NiPo (P63/mmc)

The starting structure is a calculated one from the Materials Cloud three-dimensional crystals database, as copied in the data set Massive Atomic Diversity.

How was it computed?
Our DFT code relaxed the cell in r2SCAN, with our DFT code's soft PAW datasets, plane waves to 600 eV, Gaussian smearing of 0.1 eV. That geometry also served for the hybrid HSE06 (our DFT code). A copy was also relaxed with PBEsol (our DFT code) and the machine-learned potential PET-MAD-S 1.6.

Computing times, on virtual CPUs of a shared AMD EPYC server
Method | k-points | One run
r2SCAN (our DFT code) | 10×10×7 | 38 s on 1 CPU
r2SCAN (VASP) | 10×10×7 | not given
PBEsol (our DFT code) | 10×10×7 | 30 s on 1 CPU
v2-sregTM (VASP) | 10×10×7 | not given
r2SCAN (our DFT code, second run) | 10×10×7 | 19 s on 1 CPU
HSE06 (our DFT code) | 10×10×7 | 50 s on 12 CPUs
HSE12s (our DFT code) | 10×10×7 | 50 s on 12 CPUs
PET-MAD-S 1.6 | n/a | under 1 s on 1 CPU
One run is the wall time to compute the 4-atom cell from scratch, at fixed geometry with those k-points, plus any analysis of its bands, orbitals and charges, which differs between methods.

The properties listed below are for a state with no moment on Ni. Spin-orbit coupling splits the 6p bands of Po by 2 eV or more, so the gaps, masses and densities of states of a method without it are rough. HSE06 tends to make a metal's bands too wide and its moments too large, so a GGA is often nearer to measurement. The density of states is a broadened average over interpolated bands, and can be 20% or more from the value at the Fermi level itself.

Where are the atoms?
The crystal is hexagonal, P63/mmc (No. 194), with a = 4.173 Å, c = 5.353 Å. Its sites are Ni 2a (0, 0, 0); Po 2c (1/3, 2/3, 1/4).

What does the calculation predict?
Property | Method and value
Formation energy (eV/atom) | r2SCAN gives 0.040, PBEsol gives −0.024
Volume per atom (Å³) | r2SCAN gives 20.19, PBEsol gives 19.59, PET-MAD-S 1.6 gives 20.21
Bulk modulus (GPa) | PBEsol gives 105, PET-MAD-S 1.6 gives 92
Density of states at E_F (states/eV per atom) | r2SCAN gives 0.56, HSE06 gives 0.43, PBEsol gives 0.58
Shear modulus (GPa) | PBEsol gives 37, PET-MAD-S 1.6 gives 32
Debye temperature from elasticity (K) | PBEsol gives 225, PET-MAD-S 1.6 gives 210

It has no band gap in r2SCAN, and the states at the Fermi level are mainly Ni d and Po p. It has none in HSE06 or HSE12s either.

What is known of its stability?
At 0 K, PBEsol finds no imaginary vibration at the zone centre. In r2SCAN it is unstable against its elements.